Relaxed structures: Ba2CuOsO6

Biaxial strain was applied to Ba2CuOsO6 in the (001) plane. Positive strain is tensile. The atoms and the rest of the lattice relaxed, so that the only stress is the imposed one.

Ba2CuOsO6 (I4/m), spin-polarized, relaxed in PBEsol (Quantum ESPRESSO):
{"group": "I4/m", "cell": {"a": 5.585, "c": 8.483}, "sites": [["Ba", "4d", 0, 0.5, 0.25], ["Cu", "2a", 0, 0, 0], ["O", "4e", 0, 0, 0.2747], ["O", "8h", 0.2266, 0.7438, 0.5], ["Os", "2b", 0, 0, 0.5]]}

Ba2CuOsO6 (I4/m), -1.5% biaxial strain in the (001) plane, spin-polarized, relaxed in PBEsol (Quantum ESPRESSO):
{"group": "I4/m", "cell": {"a": 5.501, "c": 8.75}, "sites": [["Ba", "4d", 0, 0.5, 0.25], ["Cu", "2a", 0, 0, 0], ["O", "4e", 0, 0, 0.2806], ["O", "8h", 0.2101, 0.7242, 0.5], ["Os", "2b", 0, 0, 0.5]]}

Ba2CuOsO6 (I4/m), -3% biaxial strain in the (001) plane, spin-polarized, relaxed in PBEsol (Quantum ESPRESSO):
{"group": "I4/m", "cell": {"a": 5.418, "c": 8.974}, "sites": [["Ba", "4d", 0, 0.5, 0.25], ["Cu", "2a", 0, 0, 0], ["O", "4e", 0, 0, 0.2852], ["O", "8h", 0.2037, 0.7141, 0.5], ["Os", "2b", 0, 0, 0.5]]}

Ba2CuOsO6 (I4/m), -4.5% biaxial strain in the (001) plane, spin-polarized, relaxed in PBEsol (Quantum ESPRESSO):
{"group": "I4/m", "cell": {"a": 5.334, "c": 9.195}, "sites": [["Ba", "4d", 0, 0.5, 0.25], ["Cu", "2a", 0, 0, 0], ["O", "4e", 0, 0, 0.2896], ["O", "8h", 0.1977, 0.7047, 0.5], ["Os", "2b", 0, 0, 0.5]]}

Ba2CuOsO6 (I4/m), -4.5% biaxial strain in the (001) plane, other dimensions held, spin-polarized, relaxed in PBEsol (Quantum ESPRESSO):
{"group": "I4/m", "cell": {"a": 5.334, "c": 8.483}, "sites": [["Ba", "4d", 0, 0.5, 0.25], ["Cu", "2a", 0, 0, 0], ["O", "4e", 0, 0, 0.2748], ["O", "8h", 0.2105, 0.7163, 0.5], ["Os", "2b", 0, 0, 0.5]]}
